Relaxed structures: Cs2NaVF6

One point defect at a time was put into Cs2NaVF6: F vacancy (site 1 of 2); V vacancy (site 2 of 2); Cs vacancy (site 1 of 2). The perfect cell has 40 atoms. Its lattice was held, and the atoms relaxed.

Cs2NaVF6 (R-3m), spin-polarized, relaxed in PBEsol:
{"group": "R-3m", "cell": {"a": 6.225, "c": 30.344}, "sites": [["Cs", "6c", 0, 0, 0.1276], ["Cs", "6c", 0, 0, 0.2825], ["F", "18h", 0.0359, 0.5179, 0.7029], ["F", "18h", 0.0448, 0.5224, 0.1285], ["Na", "6c", 0, 0, 0.4037], ["V", "3a", 0, 0, 0], ["V", "3b", 0, 0, 0.5]]}

A neutral F vacancy (site 1 of 2) in Cs2NaVF6 (R-3m), 40-atom cell, spin-polarized, relaxed in PBEsol:
39
Lattice="-6.2252 0 0 3.1126 -5.3912 0 3.1126 -1.7971 20.2296" pbc="T T T"
F -4.848 -0.795 1.072
F -3.064 -3.788 1.177
F -1.364 -0.844 1.177
Cs 0.049 -3.623 1.31
Na -3.178 -1.759 1.968
F 0.095 -5.718 3.753
F 1.887 -2.614 3.753
Cs 3.079 -5.372 3.901
V -3.246 -1.72 5.084
F -3.163 -3.347 6.199
F -1.795 -0.979 6.199
Cs 0.017 -3.604 6.429
F -4.483 -1.006 6.404
Na -3.076 -1.818 8.02
Cs 3.134 -5.404 8.68
F 0.042 -5.215 9.04
F -1.361 -2.809 8.998
F 1.425 -2.82 9.04
V 0.018 -3.604 10.148
F -1.397 -4.389 11.232
F -0.01 -1.987 11.232
F 1.406 -4.406 11.259
Cs -3.121 -1.792 11.689
Na 3.123 -5.397 12.272
F 1.762 -6.164 14.013
F 4.475 -6.178 14.006
F 3.106 -3.835 14.013
Cs -0.009 -3.589 13.981
V 3.11 -5.39 15.167
F -1.765 -4.621 16.334
F 1.742 -4.6 16.33
Cs -3.107 -1.8 16.34
F 0.007 -1.552 16.334
Na 3.082 -5.373 18.053
Cs -0.016 -3.585 18.584
F 1.372 -6.345 19.108
F 3.068 -3.407 19.108
F 4.786 -6.357 19.176
V 6.209 -7.179 20.226

A neutral F vacancy (site 1 of 2) in Cs2NaVF6 (R-3m), 40-atom cell, spin-polarized, relaxed in r2SCAN:
39
Lattice="-6.2612 0 0 3.1306 -5.4224 0 3.1306 -1.8075 20.2027" pbc="T T T"
F -4.899 -0.787 1.09
F -3.105 -3.788 1.167
F -1.402 -0.839 1.167
Cs 0.043 -3.64 1.361
Na -3.228 -1.751 1.984
F 0.103 -5.73 3.742
F 1.883 -2.646 3.742
Cs 3.124 -5.418 3.906
V -3.238 -1.745 5.092
F -3.131 -3.396 6.222
F -1.756 -1.013 6.222
Cs 0.045 -3.641 6.36
F -4.52 -1.005 6.384
Na -3.089 -1.831 7.993
Cs 3.153 -5.435 8.609
F 0.036 -5.242 9.024
F -1.362 -2.828 8.998
F 1.427 -2.832 9.024
V 0.021 -3.627 10.129
F -1.388 -4.422 11.225
F 1.408 -4.428 11.248
F 0.005 -2.01 11.225
Cs -3.132 -1.806 11.656
Na 3.145 -5.431 12.231
F 1.786 -6.197 13.98
F 4.484 -6.204 13.975
F 3.129 -3.871 13.98
Cs -0.01 -3.609 13.967
V 3.124 -5.418 15.143
F -1.798 -4.644 16.315
F 1.762 -4.632 16.312
Cs -3.134 -1.805 16.342
F -0.008 -1.543 16.315
Na 3.091 -5.399 18.048
Cs -0.025 -3.601 18.607
F 1.375 -6.385 19.075
F 4.805 -6.389 19.129
F 3.087 -3.42 19.075
V 6.23 -7.212 20.199

A neutral V vacancy (site 2 of 2) in Cs2NaVF6 (R-3m), 40-atom cell, spin-polarized, relaxed in PBEsol:
{"group": "R-3m", "cell": {"a": 6.225, "c": 60.689}, "sites": [["Cs", "6c", 0, 0, 0.1096], ["Cs", "6c", 0, 0, 0.1812], ["Cs", "6c", 0, 0, 0.315], ["Cs", "6c", 0, 0, 0.3933], ["F", "18h", 0.0363, 0.5182, 0.8097], ["F", "18h", 0.0486, 0.5243, 0.9048], ["F", "18h", 0.0491, 0.5245, 0.6851], ["F", "18h", 0.0507, 0.5253, 0.3943], ["Na", "6c", 0, 0, 0.0488], ["Na", "6c", 0, 0, 0.472], ["V", "3a", 0, 0, 0], ["V", "6c", 0, 0, 0.2532]]}

A neutral V vacancy (site 2 of 2) in Cs2NaVF6 (R-3m), 40-atom cell, spin-polarized, relaxed in r2SCAN:
{"group": "R-3m", "cell": {"a": 6.261, "c": 60.608}, "sites": [["Cs", "6c", 0, 0, 0.1086], ["Cs", "6c", 0, 0, 0.1821], ["Cs", "6c", 0, 0, 0.3151], ["Cs", "6c", 0, 0, 0.3928], ["F", "18h", 0.0354, 0.5177, 0.8097], ["F", "18h", 0.0496, 0.5248, 0.9045], ["F", "18h", 0.0502, 0.5251, 0.3946], ["F", "18h", 0.0505, 0.5253, 0.6853], ["Na", "6c", 0, 0, 0.0488], ["Na", "6c", 0, 0, 0.4721], ["V", "3a", 0, 0, 0], ["V", "6c", 0, 0, 0.253]]}

A neutral Cs vacancy (site 1 of 2) in Cs2NaVF6 (R-3m), 40-atom cell, spin-polarized, relaxed in PBEsol:
39
Lattice="-6.2252 0 0 3.1126 -5.3912 0 3.1126 -1.7971 20.2296" pbc="T T T"
F -3.114 -3.781 1.01
F -4.833 -0.804 1.012
F -1.395 -0.803 1.01
Cs -0.002 -3.593 1.837
Na -3.11 -1.799 2.166
F -0.007 -5.68 3.968
F -1.797 -2.557 3.98
F 1.803 -2.545 3.968
V -3.113 -1.797 5.079
Cs 0.015 -3.603 6.105
F -3.1 -3.301 6.246
F -1.805 -1.056 6.246
F -4.413 -1.046 6.256
Na -3.109 -1.799 8.01
Cs 3.117 -5.394 8.383
F -1.357 -2.811 9.029
F 0.003 -5.207 9.054
F 1.398 -2.79 9.054
V 0.001 -3.595 10.123
F -1.385 -4.394 11.225
F 1.354 -4.376 11.241
F 0 -1.995 11.225
Cs -3.118 -1.794 11.65
Na 3.112 -5.391 12.22
F 4.453 -6.165 14.001
F 1.764 -6.149 14.004
F 3.094 -3.844 14.004
Cs -0.021 -3.582 13.991
V 3.107 -5.388 15.163
F -1.776 -4.627 16.311
F 1.761 -4.611 16.314
F 0.007 -1.539 16.311
Cs -3.106 -1.801 16.354
Na 3.11 -5.39 18.124
Cs 0.003 -3.596 18.742
F 1.352 -6.41 19.068
F 4.878 -6.411 19.064
F 3.114 -3.357 19.068
V -3.112 -1.797 20.218
